Relaxed structures: YCo2

The amount of Sr in YCo2 was varied, by putting it in place of one Y atom in cells of 48, 24 and 12 atoms. In each cell the atoms and the lattice relaxed.

YCo2 (Fd-3m), spin-polarized, relaxed in PBEsol (Quantum ESPRESSO):
{"group": "Fd-3m", "origin": 2, "cell": {"a": 7.061}, "sites": [["Co", "16c", 0, 0, 0], ["Y", "8b", 0.125, 0.125, 0.625]]}

YCo2 (Fd-3m), spin-polarized, relaxed in WC (GPAW):
{"group": "Fd-3m", "origin": 2, "cell": {"a": 7.062}, "sites": [["Co", "16c", 0, 0, 0], ["Y", "8b", 0.125, 0.125, 0.625]]}

YCo2 (Fd-3m), spin-polarized, relaxed in SCAN (VASP):
{"group": "Fd-3m", "origin": 2, "cell": {"a": 7.129}, "sites": [["Co", "16c", 0, 0, 0], ["Y", "8b", 0.125, 0.125, 0.625]]}

Sr substituting for Y in YCo2 (Fd-3m), 6.25% Sr, spin-polarized, relaxed in PBEsol (Quantum ESPRESSO):
{"group": "F-43m", "cell": {"a": 14.148}, "sites": [["Co", "16e", 0.1875, 0.1875, 0.1875], ["Co", "16e", 0.1877, 0.1877, 0.6877], ["Co", "48h", 0.0626, 0.0626, 0.6876], ["Co", "48h", 0.0642, 0.0642, 0.1911], ["Sr", "4a", 0, 0, 0], ["Y", "4b", 0, 0, 0.5], ["Y", "16e", 0.1237, 0.1237, 0.8763], ["Y", "16e", 0.1249, 0.1249, 0.3751], ["Y", "24g", 0.0009, 0.25, 0.75]]}

Sr substituting for Y in YCo2 (Fd-3m), 12.5% Sr, spin-polarized, relaxed in PBEsol (Quantum ESPRESSO):
{"group": "P-43m", "cell": {"a": 7.089}, "sites": [["Co", "4e", 0.3753, 0.3753, 0.6247], ["Co", "12i", 0.1288, 0.1288, 0.6172], ["Sr", "1a", 0, 0, 0], ["Y", "3c", 0, 0.5, 0.5], ["Y", "4e", 0.2472, 0.2472, 0.2472]]}

Sr substituting for Y in YCo2 (Fd-3m), 25% Sr, spin-polarized, relaxed in PBEsol (Quantum ESPRESSO):
{"group": "P-4m2", "cell": {"a": 5.045, "c": 7.093}, "sites": [["Co", "4j", 0, 0.2562, 0.6171], ["Co", "4k", 0.2578, 0.5, 0.8676], ["Sr", "1a", 0, 0, 0], ["Y", "1c", 0.5, 0.5, 0.5], ["Y", "2g", 0, 0.5, 0.2449]]}

Sr substituting for Y in YCo2 (Fd-3m), 25% Sr, spin-polarized, relaxed in WC (GPAW):
{"group": "P-4m2", "cell": {"a": 5.049, "c": 7.103}, "sites": [["Co", "4j", 0, 0.2565, 0.6168], ["Co", "4k", 0.2582, 0.5, 0.8674], ["Sr", "1a", 0, 0, 0], ["Y", "1c", 0.5, 0.5, 0.5], ["Y", "2g", 0, 0.5, 0.2456]]}

Sr substituting for Y in YCo2 (Fd-3m), 25% Sr, spin-polarized, relaxed in SCAN (VASP):
{"group": "P-4m2", "cell": {"a": 5.229, "c": 6.88}, "sites": [["Co", "4j", 0, 0.2599, 0.6127], ["Co", "4k", 0.2599, 0.5, 0.8677], ["Sr", "1a", 0, 0, 0], ["Y", "1c", 0.5, 0.5, 0.5], ["Y", "2g", 0, 0.5, 0.2444]]}
